Crystal record: RbGd2Au3Te5 (Cmcm)

The starting structure is that of RbSm2Ag3Te5 (Cmcm), with Sm replaced by Gd, and Ag replaced by Au.

VASP relaxed the atoms and the lattice in PBE+U, with PBE PAW potentials (Rb_sv, Te, Gd, Au), a 520 eV cutoff, Gaussian smearing of 0.05 eV, U = 6 eV on Gd f and 5×5×1 k-points along the computed cell's own vectors. The spins are collinear and spin–orbit coupling is left out, so no moment has an orbital part. An atom's moment is the part within a sphere round it, so the atoms' moments needn't add up to the cell's. In a test, a search of spin orders like the one below ended with antiparallel spins for three in four known antiferromagnets, and with parallel ones for seven in eight ferromagnets.

Computing times, on virtual CPUs of a shared server
Method | k-points | Work | Runs | Total CPU time
PBE+U (VASP) | 5×5×1 | 1 cell of 22 atoms, relaxed | 12 | 45 h
A total includes any relaxation, mostly from another method's geometry, and further runs for band edges, spin states, other properties or references, whose cells and meshes can differ.

The atoms moved far, or the cell changed much in shape, as it relaxed. So its bonds may not be those of the starting structure. The PBE+U formation energy is against the pure elements, each relaxed by the same method. It includes the fitted corrections of Wang et al. (2021) that the Materials Project uses: −0.422 eV for each Te. In a test on known compounds, such values lay typically 0.05 eV per atom from measured enthalpies, and over 0.18 in one case of ten. It doesn't show whether the crystal is stable against other compounds.

The crystal is orthorhombic (Cmcm). Its 22-atom cell in fractional coordinates:
a, b, c = 9.055, 9.055, 18.816 Å; α, β, γ = 90°, 90°, 150.86°
Rb 0.5376 0.4624 0.25
Rb 0.4624 0.5376 0.75
Te 0.088 0.912 0.6389
Te 0.912 0.088 0.1389
Te 0.912 0.088 0.3611
Te 0.088 0.912 0.8611
Te 0.3395 0.6605 0.5744
Te 0.6605 0.3395 0.0744
Te 0.6605 0.3395 0.4256
Te 0.3395 0.6605 0.9256
Te 0.2092 0.7908 0.25
Te 0.7908 0.2092 0.75
Gd 0.7073 0.2927 0.6066
Gd 0.2927 0.7073 0.1066
Gd 0.2927 0.7073 0.3934
Gd 0.7073 0.2927 0.8934
Au 0.806 0.194 0.25
Au 0.194 0.806 0.75
Au 0.1481 0.8519 0.9966
Au 0.8519 0.1481 0.4966
Au 0.8519 0.1481 0.0034
Au 0.1481 0.8519 0.5034

Spin moments in μB, in the same order of atoms:
PBE+U: 0.00 0.00 −0.03 −0.03 0.03 0.03 −0.01 −0.01 0.01 0.01 0.00 0.00 6.89 6.89 −6.89 −6.89 0.00 0.00 0.00 0.00 0.00 0.00

Property | Method and value
Net spin moment of the 22-atom cell | PBE+U gives 0.00 μB
Formation energy | PBE+U gives −1.059 eV/atom
Volume | PBE+U gives 34.14 Å³ per atom

In PBE+U the state given has antiparallel spins that cancel, and a gap at the computed k-points. Its spins started with sizes of 7 μB on Gd. The crystal was first relaxed from a start with parallel spins, and two other patterns of signs were then tried at that geometry. The lower lay 1 meV per atom of Gd below the first state, so it was relaxed in its turn and is the one given. The first had parallel spins, with a net moment of 28.00 μB for this cell. So small a difference leaves the true order open. The relaxation kept the symmetry of the atoms and their starting spins. Any distortions of under 0.02 Å were then averaged out.